AsSeO (I4/mmm)

AsSeO was modelled from BiSeO (I4/mmm) by replacing Bi by As.

Method
Our DFT code relaxed the cell in r2SCAN, with our DFT code's soft PAW datasets, plane waves to 500 eV, Gaussian smearing of 0.1 eV. A copy was also relaxed with PBEsol (our DFT code), the machine-learned potential MACE-MPA-0 and the hybrid HSE06 (our DFT code).

Computing times, on virtual CPUs of a shared AMD EPYC server
Method | k-points | One run
r2SCAN (our DFT code) | 10×10×10 | 53 s on 1 CPU
r2SCAN (VASP) | 10×10×10 | not given
PBEsol (our DFT code) | 10×10×10 | 29 s on 1 CPU
r2SCAN (our DFT code, second run) | 10×10×10 | 24 s on 1 CPU
rMGGAC (VASP) | 10×10×10 | not given
HSE06 (our DFT code) | 10×10×10 | 29 s on 12 CPUs
MACE-MPA-0 | n/a | under 1 s on 1 CPU
One run is the wall time to compute the 6-atom cell from scratch, at fixed geometry with those k-points, plus any analysis of its bands, orbitals and charges, which differs between methods.

A machine-learned potential finds that this structure, once disturbed, distorts and gains at least 221 meV per atom. HSE06 tends to make a metal's bands too wide and its moments too large, so a GGA is often nearer to measurement. The density of states is a broadened average over interpolated bands, and can be 20% or more from the value at the Fermi level itself.

Properties
Property | Method and value
Formation energy (eV/atom) | r2SCAN gives −0.279, PBEsol gives −0.401, MACE-MPA-0 gives −0.368, HSE06 gives −0.206
Volume per atom (Å³) | r2SCAN gives 16.56, PBEsol gives 16.20, MACE-MPA-0 gives 17.04, HSE06 gives 16.24
Density of states at E_F (states/eV per atom) | r2SCAN gives 0.09, PBEsol gives 0.12
Highest phonon at Γ (cm⁻¹) | r2SCAN gives 388, PBEsol gives 397, MACE-MPA-0 gives 394, HSE06 gives 407

It has no band gap in r2SCAN, and the states at the Fermi level are mainly Se p.

Stability
At 0 K, r2SCAN finds it unstable, with imaginary vibration at the zone centre (down to 266i cm⁻¹).

Structure
Tetragonal, I4/mmm (No. 139), with a = 3.666 Å, c = 14.787 Å
O 4d (0, 1/2, 1/4)
Se 4e (0, 0, 0.4214)
As 4e (0, 0, 0.1742)